MgCdAsCl (R3m)

This crystal was modelled from MgCdAsI (R3m; itself made from CdTe by substitution) by replacing I by Cl.

The geometry is from PBE+D3(BJ) (VASP, 450 eV cutoff) under symmetry constraints. Single-point runs followed with the hybrid PBE0 (VASP). Values from the machine-learned potential PET-OMat-S+D3(BJ) and PBE+D3 (GPAW) follow a separate relaxation.

Computing times, on virtual CPUs of a shared server
Method | k-points | One run
PBE+D3(BJ) (VASP) | 7×7×7 | not given
PBE+D3 (GPAW) | 7×7×7 | 71 s on 2 CPUs
r2SCAN (GPAW) | 7×7×7 | 3.9 min on 2 CPUs
PBE0 (VASP) | 4×4×4 | not given
PET-OMat-S+D3(BJ) | n/a | under 1 s on 1 CPU
One run is the wall time to compute the 4-atom cell from scratch, at fixed geometry with those k-points, plus any analysis of its bands, orbitals and charges, which differs between methods.

A machine-learned potential finds that this structure, once disturbed, distorts and gains at least 144 meV per atom.

The crystal is trigonal (R3m). Its primitive cell in POSCAR format:
MgCdAsCl
1.0
2.2116 3.8306 0
-2.2116 3.8306 0
0 -2.5537 6.3692
Mg As Cd Cl
1 1 1 1
Direct
0.9935 0.9935 0.9806
0.8619 0.8619 0.5858
0.5298 0.5298 0.5893
0.3648 0.3648 0.0943

Mg has 1 As at 2.51 and 3 Cl at 2.65 Å; Cd has 3 As at 2.55 Å.

Band gap (eV): PBE+D3(BJ) gives 0.00, PBE0 gives 0.81, PBE+D3 gives 0.00
Formation energy (eV/atom): PBE+D3(BJ) gives −0.602, PET-OMat-S+D3(BJ) gives −0.656, PBE+D3 gives −0.662
Volume per atom (Å³): PBE+D3(BJ) gives 26.98, PET-OMat-S+D3(BJ) gives 26.81, PBE+D3 gives 27.31
Highest TO phonon at Γ (cm⁻¹): PBE+D3(BJ) gives 301, PET-OMat-S+D3(BJ) gives 298

It has no band gap in PBE+D3(BJ). Local-orbital PBEsol+D3(BJ) in the program SIESTA has no result, as its relaxation didn't settle in 14 steps.

At 0 K, PET-OMat-S+D3(BJ) finds a vibration that is very soft or unstable.